La2MnRh2 (Immm)

This crystal was modelled from Y2MnRh2 (Immm) by replacing Y by La.

Method
We optimised the atoms and lattice with plane-wave r2SCAN in VASP, keeping the symmetry. We then ran BEEF-vdW (VASP) on the result. For comparison we relaxed it with PBEsol (VASP) and the machine-learned potential PET-OMat-S.

Computing times, on virtual CPUs of a shared Intel Xeon server
Method | k-points | One run
r2SCAN (VASP) | 10×10×10 | not given
PBEsol (VASP) | 10×10×10 | not given
BEEF-vdW (VASP) | 10×10×10 | not given
PET-OMat-S | n/a | under 1 s on 1 CPU
PBEsol+DMFT (w2dynamics) | 10×10×10 | 9.3 min on 8 CPUs
One run is the wall time to compute the 5-atom cell from scratch, at fixed geometry with those k-points, plus any analysis of its bands, orbitals and charges, which differs between methods. DMFT's k-points and times are for primitive cells, which can have fewer atoms, and one run covers its bands and all the iterations of its loop.

r2SCAN tends to overstate a metal's moments. The formation energy's elemental references include antiferromagnetic fcc Mn. BEEF-vdW is a GGA with nonlocal correlation for dispersion forces, fitted with surface chemistry in mind. The density of states is a broadened average over interpolated bands, and can be 20% or more from the value at the Fermi level itself. The spins were started parallel, and another order may lie lower.

Structure
The crystal is orthorhombic, Immm (No. 71), with a = 4.268 Å, b = 6.004 Å, c = 8.731 Å. Its sites are Mn 2b (1/2, 0, 0); La 4i (0, 0, 0.301); Rh 4g (0, 0.254, 0).

Properties
Formation energy (eV/atom): r2SCAN gives −0.621, PBEsol gives −0.421, PET-OMat-S gives −0.492
Spin moment per atom (μB): r2SCAN gives 0.81, PBEsol gives 0.68, BEEF-vdW gives 0.73
Volume per atom (Å³): r2SCAN gives 22.37, PBEsol gives 21.03, PET-OMat-S gives 22.20
Bulk modulus (GPa): PET-OMat-S gives 71
Density of states within 0.4 eV of E_F (states/eV per atom): r2SCAN gives 0.75, PBEsol gives 0.85, BEEF-vdW gives 0.85

It has no band gap in r2SCAN. Dynamical mean-field theory (PBEsol+DMFT in w2dynamics; U = 6 eV and J = 0.76 eV on Mn d; U = 4.5 eV and J = 0.67 eV on Rh d; no 4f states) describes the paramagnet at 600 K. Such results depend on U and J. The paramagnet is a bad metal, in which d electrons of Mn scatter too strongly to form quasiparticles, so it has no mass enhancement. It has unscreened d moments of up to 3.9 μB.

Stability
At 0 K, PET-OMat-S finds no imaginary vibration in a supercell of 40 atoms.